Relaxed structures: BaSr2O3

In BaSr2O3, every Sr atom was replaced by Ca, Cd or Pb. Each began in the structure of BaSr2O3, and the atoms and the lattice relaxed within its symmetry.

BaSr2O3 (Immm), relaxed in PBEsol (VASP):
{"group": "Immm", "cell": {"a": 3.702, "b": 5.264, "c": 11.188}, "sites": [["Ba", "2a", 0, 0, 0], ["O", "2d", 0, 0.5, 0], ["O", "4j", 0, 0.5, 0.3226], ["Sr", "4i", 0, 0, 0.3318]]}

BaSr2O3 (Immm), relaxed in LDA (our DFT code):
{"group": "Immm", "cell": {"a": 3.653, "b": 5.201, "c": 11.055}, "sites": [["Ba", "2a", 0, 0, 0], ["O", "2d", 0, 0.5, 0], ["O", "4j", 0, 0.5, 0.3217], ["Sr", "4i", 0, 0, 0.3319]]}

BaSr2O3 (Immm), relaxed in r2SCAN+rVV10 (our DFT code):
{"group": "Immm", "cell": {"a": 3.71, "b": 5.28, "c": 11.222}, "sites": [["Ba", "2a", 0, 0, 0], ["O", "2d", 0, 0.5, 0], ["O", "4j", 0, 0.5, 0.3217], ["Sr", "4i", 0, 0, 0.3318]]}

BaSr2O3 (Immm), relaxed in AM05 (SIESTA):
{"group": "Immm", "cell": {"a": 3.721, "b": 5.294, "c": 11.238}, "sites": [["Ba", "2a", 0, 0, 0], ["O", "2d", 0, 0.5, 0], ["O", "4j", 0, 0.5, 0.3225], ["Sr", "4i", 0, 0, 0.3316]]}

BaCa2O3 (Immm), unstable to distortion according to a learned potential, relaxed in HSE06 (our DFT code):
{"group": "Immm", "cell": {"a": 3.526, "b": 5.131, "c": 10.819}, "sites": [["Ba", "2a", 0, 0, 0], ["Ca", "4i", 0, 0, 0.3292], ["O", "2d", 0, 0.5, 0], ["O", "4j", 0, 0.5, 0.3123]]}

BaCa2O3 (Immm), unstable to distortion according to a learned potential, relaxed in PBEsol (VASP):
{"group": "Immm", "cell": {"a": 3.503, "b": 5.102, "c": 10.759}, "sites": [["Ba", "2a", 0, 0, 0], ["Ca", "4i", 0, 0, 0.3298], ["O", "2d", 0, 0.5, 0], ["O", "4j", 0, 0.5, 0.3124]]}

BaCa2O3 (Immm), unstable to distortion according to a learned potential, relaxed in r2SCAN (our DFT code):
{"group": "Immm", "cell": {"a": 3.524, "b": 5.134, "c": 10.832}, "sites": [["Ba", "2a", 0, 0, 0], ["Ca", "4i", 0, 0, 0.3295], ["O", "2d", 0, 0.5, 0], ["O", "4j", 0, 0.5, 0.3115]]}

BaCa2O3 (Immm), unstable to distortion according to a learned potential, relaxed in LDA (our DFT code):
{"group": "Immm", "cell": {"a": 3.453, "b": 5.041, "c": 10.634}, "sites": [["Ba", "2a", 0, 0, 0], ["Ca", "4i", 0, 0, 0.33], ["O", "2d", 0, 0.5, 0], ["O", "4j", 0, 0.5, 0.3113]]}

BaCa2O3 (Immm), unstable to distortion according to a learned potential, relaxed in r2SCAN+rVV10 (our DFT code):
{"group": "Immm", "cell": {"a": 3.51, "b": 5.115, "c": 10.794}, "sites": [["Ba", "2a", 0, 0, 0], ["Ca", "4i", 0, 0, 0.3298], ["O", "2d", 0, 0.5, 0], ["O", "4j", 0, 0.5, 0.3114]]}

BaCa2O3 (Immm), unstable to distortion according to a learned potential, relaxed in AM05 (SIESTA):
{"group": "Immm", "cell": {"a": 3.523, "b": 5.136, "c": 10.8}, "sites": [["Ba", "2a", 0, 0, 0], ["Ca", "4i", 0, 0, 0.3296], ["O", "2d", 0, 0.5, 0], ["O", "4j", 0, 0.5, 0.3121]]}

BaCd2O3 (Immm), unstable to distortion according to a learned potential, relaxed in PBEsol (VASP):
{"group": "Immm", "cell": {"a": 3.462, "b": 5.149, "c": 10.337}, "sites": [["Ba", "2a", 0, 0, 0], ["Cd", "4i", 0, 0, 0.3318], ["O", "2d", 0, 0.5, 0], ["O", "4j", 0, 0.5, 0.3091]]}

BaCd2O3 (Immm), unstable to distortion according to a learned potential, relaxed in r2SCAN (our DFT code):
{"group": "Immm", "cell": {"a": 3.464, "b": 5.185, "c": 10.413}, "sites": [["Ba", "2a", 0, 0, 0], ["Cd", "4i", 0, 0, 0.3315], ["O", "2d", 0, 0.5, 0], ["O", "4j", 0, 0.5, 0.3075]]}

BaCd2O3 (Immm), unstable to distortion according to a learned potential, relaxed in LDA (our DFT code):
{"group": "Immm", "cell": {"a": 3.409, "b": 5.093, "c": 10.188}, "sites": [["Ba", "2a", 0, 0, 0], ["Cd", "4i", 0, 0, 0.3325], ["O", "2d", 0, 0.5, 0], ["O", "4j", 0, 0.5, 0.3072]]}

BaCd2O3 (Immm), unstable to distortion according to a learned potential, relaxed in r2SCAN+rVV10 (our DFT code):
{"group": "Immm", "cell": {"a": 3.451, "b": 5.15, "c": 10.371}, "sites": [["Ba", "2a", 0, 0, 0], ["Cd", "4i", 0, 0, 0.3319], ["O", "2d", 0, 0.5, 0], ["O", "4j", 0, 0.5, 0.3075]]}

BaCd2O3 (Immm), unstable to distortion according to a learned potential, relaxed in AM05 (SIESTA):
{"group": "Immm", "cell": {"a": 3.479, "b": 5.16, "c": 10.393}, "sites": [["Ba", "2a", 0, 0, 0], ["Cd", "4i", 0, 0, 0.3313], ["O", "2d", 0, 0.5, 0], ["O", "4j", 0, 0.5, 0.3089]]}

BaPb2O3 (Immm), unstable to distortion according to a learned potential, relaxed in PBEsol (VASP) (doubtful: two programs disagree under PBEsol):
{"group": "Immm", "cell": {"a": 3.73, "b": 5.286, "c": 11.206}, "sites": [["Ba", "2a", 0, 0, 0], ["O", "2d", 0, 0.5, 0], ["O", "4j", 0, 0.5, 0.3282], ["Pb", "4i", 0, 0, 0.3316]]}

BaPb2O3 (Immm), unstable to distortion according to a learned potential, relaxed in r2SCAN (our DFT code) (doubtful: two programs disagree under PBEsol):
{"group": "Immm", "cell": {"a": 3.757, "b": 5.327, "c": 11.306}, "sites": [["Ba", "2a", 0, 0, 0], ["O", "2d", 0, 0.5, 0], ["O", "4j", 0, 0.5, 0.3265], ["Pb", "4i", 0, 0, 0.3312]]}

BaPb2O3 (Immm), unstable to distortion according to a learned potential, relaxed in LDA (our DFT code):
{"group": "Immm", "cell": {"a": 3.692, "b": 5.233, "c": 11.089}, "sites": [["Ba", "2a", 0, 0, 0], ["O", "2d", 0, 0.5, 0], ["O", "4j", 0, 0.5, 0.328], ["Pb", "4i", 0, 0, 0.3318]]}

BaPb2O3 (Immm), unstable to distortion according to a learned potential, relaxed in r2SCAN+rVV10 (our DFT code):
{"group": "Immm", "cell": {"a": 3.739, "b": 5.302, "c": 11.251}, "sites": [["Ba", "2a", 0, 0, 0], ["O", "2d", 0, 0.5, 0], ["O", "4j", 0, 0.5, 0.3265], ["Pb", "4i", 0, 0, 0.3314]]}

BaPb2O3 (Immm), unstable to distortion according to a learned potential, relaxed in AM05 (SIESTA):
{"group": "Immm", "cell": {"a": 3.763, "b": 5.328, "c": 11.287}, "sites": [["Ba", "2a", 0, 0, 0], ["O", "2d", 0, 0.5, 0], ["O", "4j", 0, 0.5, 0.3285], ["Pb", "4i", 0, 0, 0.3317]]}

BaCa2O3 (Immm), held on the lattice of BaSr2O3, relaxed in HSE06 (our DFT code):
{"group": "Immm", "cell": {"a": 3.721, "b": 5.293, "c": 11.245}, "sites": [["Ba", "2a", 0, 0, 0], ["Ca", "4i", 0, 0, 0.3256], ["O", "2d", 0, 0.5, 0], ["O", "4j", 0, 0.5, 0.3125]]}

BaCa2O3 (Immm), held on the lattice of BaSr2O3, relaxed in PBEsol (VASP):
{"group": "Immm", "cell": {"a": 3.702, "b": 5.264, "c": 11.188}, "sites": [["Ba", "2a", 0, 0, 0], ["Ca", "4i", 0, 0, 0.3261], ["O", "2d", 0, 0.5, 0], ["O", "4j", 0, 0.5, 0.3129]]}

BaCa2O3 (Immm), held on the lattice of BaSr2O3, relaxed in r2SCAN (our DFT code):
{"group": "Immm", "cell": {"a": 3.726, "b": 5.301, "c": 11.267}, "sites": [["Ba", "2a", 0, 0, 0], ["Ca", "4i", 0, 0, 0.3256], ["O", "2d", 0, 0.5, 0], ["O", "4j", 0, 0.5, 0.3117]]}

BaCa2O3 (Immm), held on the lattice of BaSr2O3, relaxed in LDA (our DFT code):
{"group": "Immm", "cell": {"a": 3.653, "b": 5.201, "c": 11.055}, "sites": [["Ba", "2a", 0, 0, 0], ["Ca", "4i", 0, 0, 0.3261], ["O", "2d", 0, 0.5, 0], ["O", "4j", 0, 0.5, 0.3119]]}

BaCa2O3 (Immm), held on the lattice of BaSr2O3, relaxed in r2SCAN+rVV10 (our DFT code):
{"group": "Immm", "cell": {"a": 3.71, "b": 5.28, "c": 11.222}, "sites": [["Ba", "2a", 0, 0, 0], ["Ca", "4i", 0, 0, 0.3261], ["O", "2d", 0, 0.5, 0], ["O", "4j", 0, 0.5, 0.3119]]}

BaCa2O3 (Immm), held on the lattice of BaSr2O3, relaxed in AM05 (SIESTA):
{"group": "Immm", "cell": {"a": 3.721, "b": 5.294, "c": 11.238}, "sites": [["Ba", "2a", 0, 0, 0], ["Ca", "4i", 0, 0, 0.3259], ["O", "2d", 0, 0.5, 0], ["O", "4j", 0, 0.5, 0.3127]]}
